Relaxed structures: SrMnAs

In SrMnAs at 4.5 GPa, every Sr atom was replaced by Na, K, Ca or Ba. Each began in the structure of SrMnAs, and the atoms and the lattice relaxed at 4.5 GPa within its symmetry.

SrMnAs (P4/nmm), at 4.5 GPa, spin-polarized, relaxed in HSEsol (our DFT code) (doubtful):
{"group": "P4/nmm", "origin": 2, "cell": {"a": 4.13, "c": 7.616}, "sites": [["As", "2c", 0.25, 0.25, 0.2192], ["Mn", "2a", 0.25, 0.75, 0], ["Sr", "2c", 0.25, 0.25, 0.658]]}

SrMnAs (P4/nmm), at 4.5 GPa, spin-polarized, relaxed in BLYP (SIESTA):
{"group": "P4/nmm", "origin": 2, "cell": {"a": 3.969, "c": 8.335}, "sites": [["As", "2c", 0.25, 0.25, 0.1783], ["Mn", "2a", 0.25, 0.75, 0], ["Sr", "2c", 0.25, 0.25, 0.6715]]}

NaMnAs (P4/nmm), at 4.5 GPa, spin-polarized, relaxed in PBEsol (our DFT code):
{"group": "P4/nmm", "origin": 2, "cell": {"a": 3.732, "c": 6.976}, "sites": [["As", "2c", 0.25, 0.25, 0.2096], ["Mn", "2a", 0.25, 0.75, 0], ["Na", "2c", 0.25, 0.25, 0.6396]]}

NaMnAs (P4/nmm), at 4.5 GPa, spin-polarized, relaxed in r2SCAN (our DFT code) (doubtful):
{"group": "P4/nmm", "origin": 2, "cell": {"a": 4.09, "c": 6.848}, "sites": [["As", "2c", 0.25, 0.25, 0.2204], ["Mn", "2a", 0.25, 0.75, 0], ["Na", "2c", 0.25, 0.25, 0.642]]}

NaMnAs (P4/nmm), at 4.5 GPa, spin-polarized, relaxed in HSE06 (our DFT code) (doubtful):
{"group": "P4/nmm", "origin": 2, "cell": {"a": 4.213, "c": 6.883}, "sites": [["As", "2c", 0.25, 0.25, 0.2257], ["Mn", "2a", 0.25, 0.75, 0], ["Na", "2c", 0.25, 0.25, 0.6402]]}

NaMnAs (P4/nmm), at 4.5 GPa, spin-polarized, relaxed in BLYP (SIESTA) (doubtful):
{"group": "P4/nmm", "origin": 2, "cell": {"a": 3.867, "c": 7.045}, "sites": [["As", "2c", 0.25, 0.25, 0.2152], ["Mn", "2a", 0.25, 0.75, 0], ["Na", "2c", 0.25, 0.25, 0.641]]}

KMnAs (P4/nmm), at 4.5 GPa, spin-polarized, relaxed in PBEsol (our DFT code):
{"group": "P4/nmm", "origin": 2, "cell": {"a": 3.761, "c": 8.111}, "sites": [["As", "2c", 0.25, 0.25, 0.1775], ["K", "2c", 0.25, 0.25, 0.6377], ["Mn", "2a", 0.25, 0.75, 0]]}

KMnAs (P4/nmm), at 4.5 GPa, spin-polarized, relaxed in BLYP (SIESTA) (doubtful):
{"group": "P4/nmm", "origin": 2, "cell": {"a": 3.975, "c": 8.039}, "sites": [["As", "2c", 0.25, 0.25, 0.1823], ["K", "2c", 0.25, 0.25, 0.6365], ["Mn", "2a", 0.25, 0.75, 0]]}

CaMnAs (P4/nmm), at 4.5 GPa, spin-polarized, relaxed in PBEsol (our DFT code):
{"group": "P4/nmm", "origin": 2, "cell": {"a": 3.834, "c": 7.092}, "sites": [["As", "2c", 0.25, 0.25, 0.2097], ["Ca", "2c", 0.25, 0.25, 0.662], ["Mn", "2a", 0.25, 0.75, 0]]}

CaMnAs (P4/nmm), at 4.5 GPa, spin-polarized, relaxed in r2SCAN (our DFT code) (doubtful):
{"group": "P4/nmm", "origin": 2, "cell": {"a": 4.02, "c": 7.251}, "sites": [["As", "2c", 0.25, 0.25, 0.2391], ["Ca", "2c", 0.25, 0.25, 0.6584], ["Mn", "2a", 0.25, 0.75, 0]]}

CaMnAs (P4/nmm), at 4.5 GPa, spin-polarized, relaxed in HSE06 (our DFT code) (doubtful):
{"group": "P4/nmm", "origin": 2, "cell": {"a": 4.042, "c": 7.362}, "sites": [["As", "2c", 0.25, 0.25, 0.2435], ["Ca", "2c", 0.25, 0.25, 0.6578], ["Mn", "2a", 0.25, 0.75, 0]]}

CaMnAs (P4/nmm), at 4.5 GPa, spin-polarized, relaxed in BLYP (SIESTA):
{"group": "P4/nmm", "origin": 2, "cell": {"a": 3.952, "c": 7.209}, "sites": [["As", "2c", 0.25, 0.25, 0.2212], ["Ca", "2c", 0.25, 0.25, 0.6617], ["Mn", "2a", 0.25, 0.75, 0]]}

BaMnAs (P4/nmm), at 4.5 GPa, spin-polarized, relaxed in PBEsol (our DFT code) (doubtful):
{"group": "P4/nmm", "origin": 2, "cell": {"a": 3.89, "c": 8.35}, "sites": [["As", "2c", 0.25, 0.25, 0.1675], ["Ba", "2c", 0.25, 0.25, 0.6626], ["Mn", "2a", 0.25, 0.75, 0]]}

BaMnAs (P4/nmm), at 4.5 GPa, spin-polarized, relaxed in HSEsol (our DFT code) (doubtful):
{"group": "P4/nmm", "origin": 2, "cell": {"a": 4.203, "c": 7.926}, "sites": [["As", "2c", 0.25, 0.25, 0.1999], ["Ba", "2c", 0.25, 0.25, 0.6461], ["Mn", "2a", 0.25, 0.75, 0]]}

BaMnAs (P4/nmm), at 4.5 GPa, spin-polarized, relaxed in HSE06 (our DFT code) (doubtful):
{"group": "P4/nmm", "origin": 2, "cell": {"a": 4.259, "c": 8.033}, "sites": [["As", "2c", 0.25, 0.25, 0.1987], ["Ba", "2c", 0.25, 0.25, 0.6489], ["Mn", "2a", 0.25, 0.75, 0]]}

BaMnAs (P4/nmm), at 4.5 GPa, spin-polarized, relaxed in BLYP (SIESTA) (doubtful: it relaxed to a cell whose proportions differ from the given one's by over 8%):
{"group": "P4/nmm", "origin": 2, "cell": {"a": 3.986, "c": 9.3}, "sites": [["As", "2c", 0.25, 0.25, 0.1563], ["Ba", "2c", 0.25, 0.25, 0.6786], ["Mn", "2a", 0.25, 0.75, 0]]}
